Relaxed structures: SnGe9

One point defect at a time was put into SnGe9: Ge vacancy (site 3 of 9); Ge vacancy (site 5 of 9); O interstitial. The perfect cell has 30 atoms. Its lattice was held, and the atoms relaxed.

A neutral Ge vacancy (site 3 of 9) in SnGe9 (Cm), 30-atom cell, relaxed in PBEsol:
29
Lattice="-6.1181 3.5323 -0.0008 0.0006 7.0656 -0.0004 2.0377 -1.1765 -16.6664" pbc="T T T"
Ge -0.01 2.367 -16.621
Ge -2.054 5.897 -16.618
Ge 2.025 5.891 -16.621
Ge -0.001 2.346 -14.127
Ge -4.071 2.361 -14.127
Ge -2.054 5.897 -14.119
Ge -2.042 1.183 -13.29
Ge -4.084 4.71 -13.291
Ge 0.003 4.709 -13.316
Ge -2.033 1.179 -10.801
Ge -4.077 4.704 -10.801
Ge 0.015 4.702 -10.815
Ge -2.03 3.546 -9.984
Ge -4.056 7.052 -9.972
Ge -0.007 7.051 -9.984
Ge -2.02 3.562 -7.49
Ge -4.024 7.034 -7.466
Ge -0.015 7.034 -7.49
Ge 0.013 2.341 -6.722
Ge -4.06 2.351 -6.723
Ge -2.005 5.868 -6.467
Ge -4.086 2.377 -4.251
Ge -0.022 2.35 -4.251
Sn -3.7 4.963 -3.47
Sn -0.422 4.954 -3.527
Sn -2.068 7.788 -3.47
Ge -4.077 4.724 -0.776
Ge -0.028 4.727 -0.804
Ge -2.051 8.235 -0.776

A neutral Ge vacancy (site 5 of 9) in SnGe9 (Cm), 30-atom cell, relaxed in PBEsol:
29
Lattice="-6.1181 3.5323 -0.0008 0.0006 7.0656 -0.0004 2.0377 -1.1765 -16.6664" pbc="T T T"
Ge -4.073 2.351 -16.545
Ge -0.002 2.365 -16.528
Ge -2.048 5.885 -16.529
Ge -4.069 2.349 -14.043
Ge -0.002 2.368 -14.034
Ge -2.051 5.883 -14.034
Ge -2.017 1.165 -13.212
Ge -4.105 4.695 -13.214
Ge 0 4.741 -13.214
Ge -1.999 1.154 -10.712
Ge -4.121 4.686 -10.715
Ge 0 4.759 -10.714
Ge -2.04 3.534 -9.985
Ge -4.08 7.065 -9.986
Ge 0 0 -9.637
Ge -2.037 3.537 -7.522
Ge -4.081 7.062 -7.523
Ge -0.005 2.073 -6.995
Ge -4.315 2.492 -6.997
Ge -1.797 6.033 -6.995
Ge -4.077 2.354 -4.524
Ge -0.003 2.353 -4.522
Ge -2.039 5.892 -4.523
Sn -2.016 1.164 -3.369
Sn -4.103 4.696 -3.384
Sn 0 4.739 -3.384
Ge -2.048 1.182 -0.683
Ge -4.071 4.714 -0.705
Ge 0.001 4.702 -0.705

A neutral O interstitial in SnGe9 (Cm), 30-atom cell, relaxed in PBEsol:
31
Lattice="-6.1181 3.5323 -0.0008 0.0006 7.0656 -0.0004 2.0377 -1.1765 -16.6664" pbc="T T T"
Ge 0.431 2.111 -16.489
Ge -1.84 5.85 -16.484
Ge -3.941 9.274 -16.485
Ge 0 2.36 -14.077
Ge -4.05 2.341 -14.04
Ge -2.009 5.877 -14.04
Ge -2.018 1.168 -13.255
Ge -4.074 4.713 -13.29
Ge 0.024 4.704 -13.255
Ge -2.045 1.192 -10.8
Ge -4.101 4.728 -10.832
Ge -0.01 4.715 -10.8
Ge -0.011 0.008 -10.018
Ge -2.074 3.558 -10.043
Ge -4.086 7.078 -10.019
Ge -2.12 3.584 -7.594
Ge -4.116 7.098 -7.56
Ge -0.042 7.089 -7.559
Ge -0.084 2.409 -6.862
Ge -4.126 2.382 -6.744
Ge -2.081 5.922 -6.744
Ge -0.202 2.477 -4.449
Ge -2.144 5.971 -4.291
Ge -4.199 9.477 -4.292
Sn -4.299 4.842 -3.477
Sn -2.133 1.264 -3.269
Sn -0.117 4.755 -3.269
O -2.748 3.947 -1.048
Ge -4.296 4.841 -0.866
Ge -1.824 8.053 -0.648
Ge -5.842 8.159 -0.649
